Relaxed structures: Mg4SnSiO8

In Mg4SnSiO8, a fraction x of the Mg atoms was replaced by Cd. Every composition used one cell of 14 atoms with 4 of these sites, and the atoms and the lattice relaxed.

Cd4SnSiO8 (F-43m), relaxed in PBEsol:
{"group": "F-43m", "cell": {"a": 8.937}, "sites": [["Cd", "16e", 0.1221, 0.1221, 0.6221], ["O", "16e", 0.1269, 0.1269, 0.8731], ["O", "16e", 0.1415, 0.1415, 0.3585], ["Si", "4c", 0.25, 0.25, 0.25], ["Sn", "4a", 0, 0, 0]]}
